Relaxed structures: Au2Bi

One point defect at a time was put into Au2Bi: Au vacancy; Bi-on-Au antisite; Bi vacancy. The perfect cell has 24 atoms. Its lattice was held, and the atoms relaxed.

A neutral Bi-on-Au antisite in Au2Bi (Fd-3m), 24-atom cell, relaxed in PBE (VASP):
{"group": "R-3m", "cell": {"a": 11.43, "c": 13.999}, "sites": [["Au", "9d", 0, 0.5, 0.5], ["Au", "18f", 0, 0.252, 0], ["Au", "18h", 0.0836, 0.1671, 0.6734], ["Bi", "3b", 0, 0, 0.5], ["Bi", "6c", 0, 0, 0.1167], ["Bi", "18h", 0.0135, 0.5068, 0.8728]]}

A neutral Bi vacancy in Au2Bi (Fd-3m), 24-atom cell, relaxed in PBE (VASP):
{"group": "P-43m", "cell": {"a": 8.082}, "sites": [["Au", "4e", 0.3754, 0.3754, 0.3754], ["Au", "12i", 0.1239, 0.1239, 0.3719], ["Bi", "3c", 0, 0.5, 0.5], ["Bi", "4e", 0.2416, 0.2416, 0.7584]]}
